Ga4AlPN6 (R3)

Ga4AlPN6 was modelled from Ga4AlBN6 (R3; itself made from GaN by substitution) by replacing B by P.

r2SCAN: meta-GGA DFT (VASP), gave the structure
HSE06: hybrid DFT (VASP), at the r2SCAN geometry
PBEsol: plane-wave DFT (VASP), relaxed for itself

Computing times, on virtual CPUs of a shared Intel Xeon server
Method | k-points | One run
r2SCAN (VASP) | 5×5×5 | 5.4 min on 1 CPU
PBEsol (VASP) | 5×5×5 | 1.9 min on 1 CPU
r2SCAN+rVV10 (VASP) | 5×5×5 | 4.9 min on 2 CPUs
HLE17 (VASP) | 5×5×5 | 7.7 min on 1 CPU
DD-RSH-CAM (VASP) | 3×3×3 | 3.4 min on 12 CPUs
HSE06 (VASP) | 3×3×3 | 2.4 min on 12 CPUs
RPA@r2SCAN (VASP) | n/a | 45 min on 16 CPUs
One run is the wall time to compute the 12-atom cell from scratch, at fixed geometry with those k-points, plus any analysis of its bands, orbitals and charges, which differs between methods. One run of DD-RSH-CAM (VASP) leaves out the run for its permittivity. Semilocal runs correct the energies, forces and stresses of HSE06 (VASP) for a coarse k-mesh, and a single run's time leaves them out. The RPA's time for a cell covers about twenty starts of its program, on the primitive cell and several k-meshes, which count as one run.

The formation energy's elemental references include orthorhombic P. The HSE06 k-mesh is coarse, which can put its gap about 0.05 eV off.

Band gap (eV): r2SCAN gives 2.00, HSE06 gives 2.59, PBEsol gives 1.58
Formation energy (eV/atom): r2SCAN gives −0.608, PBEsol gives −0.563
Volume per atom (Å³): r2SCAN gives 11.20, PBEsol gives 11.20
Mean static permittivity: PBEsol gives 23.6
Bulk modulus (GPa): r2SCAN gives 180, PBEsol gives 172
Harmonic-mean electron mass (m_e): r2SCAN gives 0.495, PBEsol gives 0.486

In r2SCAN the gap is indirect; the valence edge is mainly N p and Ga s; the conduction edge is mainly Ga s and N s.

At 0 K, PBEsol finds no imaginary vibration at the zone centre. The RPA's numerical error is about 5 meV per atom in a crystal with a clear gap and 15 in one without, or at times three times that, so it doesn't resolve smaller differences. In RPA@r2SCAN (VASP), at the r2SCAN geometry, this crystal's formation energy from the elements is −0.515 eV/atom.

{"space_group": "R3 (No. 146, hexagonal axes)", "abc_angstrom": [5.577, 5.577, 14.972], "angles": [90, 90, 120], "sites": [["P", "3a", 0, 0, 0.1655], ["N", "3a", 0, 0, 0.6237], ["N", "9b", 0.3131, 0.2064, 0.1298], ["N", "3a", 0, 0, 0.2802], ["N", "3a", 0, 0, 0.9594], ["Al", "3a", 0, 0, 0.8377], ["Ga", "3a", 0, 0, 0.4873], ["Ga", "9b", 0.3313, 0.326, 0.0023]]}

Al has 4 N at 1.82 to 1.84 Å; P has 4 N at 1.63 to 1.72 Å.